Magnetic moments of Tm5Cr21B4 (P6/mmm)

The starting structure is that of Nd5Co21B4 (P6/mmm), with Nd replaced by Tm, and Co replaced by Cr.

Method
VASP relaxed the atoms and the lattice in PBE, with PBE PAW potentials (B, Cr_pv, Tm_3), a 520 eV cutoff, Gaussian smearing of 0.1 eV and 6×6×2 k-points along the computed cell's own vectors. The spins are collinear and spin–orbit coupling is left out, so no moment has an orbital part. An atom's moment is the part within a sphere round it, so the atoms' moments needn't add up to the cell's.

Computing times, on virtual CPUs of a shared server
Method | k-points | Work | Runs | Total CPU time
PBE (VASP) | 6×6×2 | 1 cell of 30 atoms, relaxed | 3 | 6.2 h
A total includes any relaxation, mostly from another method's geometry, and further runs for band edges, spin states, other properties or references, whose cells and meshes can differ.

The 4f electrons of Tm are frozen in the core, as in Tm³⁺, so no computed moment includes theirs. By Hund's rules the free ion has 7 μB, from spin and orbit together, and a crystal's field can lower that. The PBE formation energy is against the pure elements, each relaxed by the same method, and has no fitted corrections. In a test on known compounds, such values lay typically 0.05 eV per atom from measured enthalpies, and over 0.18 in one case of ten.

Structure
The crystal is hexagonal, P6/mmm (No. 191), with a = 5.106 Å, c = 17.977 Å. These and the sites are of the conventional cell, and the computed one has 30 atoms.

Element | Site | Position | Spin moment in PBE, without the 4f electrons of Tm (μB)
B | 4h | 1/3, 2/3, 0.3035 | 0.00
Cr | 2d | 1/3, 2/3, 1/2 | 0.00
Cr | 4h | 1/3, 2/3, 0.1073 | 0.00
Cr | 6i | 0, 1/2, 0.2161 | 0.00
Cr | 6i | 0, 1/2, 0.3908 | 0.00
Cr | 3f | 0, 1/2, 0 | 0.00
Tm | 1b | 0, 0, 1/2 | 0.00
Tm | 2e | 0, 0, 0.1067 | 0.00
Tm | 2e | 0, 0, 0.3036 | 0.00

Results
Property | Method and value
Net spin moment of the 30-atom cell, without the 4f electrons of Tm | PBE gives 0.00 μB
Formation energy | PBE gives 0.100 eV/atom
Volume | PBE gives 13.53 Å³ per atom

In PBE the state given has no atom with a moment of 0.1 μB or more, and no gap or one of under 0.1 eV. Its spins started with sizes of 3 μB on Cr. The crystal was relaxed from a start with parallel spins. No antiparallel start was tried, and one might keep its moments. The relaxation kept the symmetry of the atoms and their starting spins. Any distortions of under 0.02 Å were then averaged out.

As the formation energy is positive, the crystal is unstable against its elements in this method.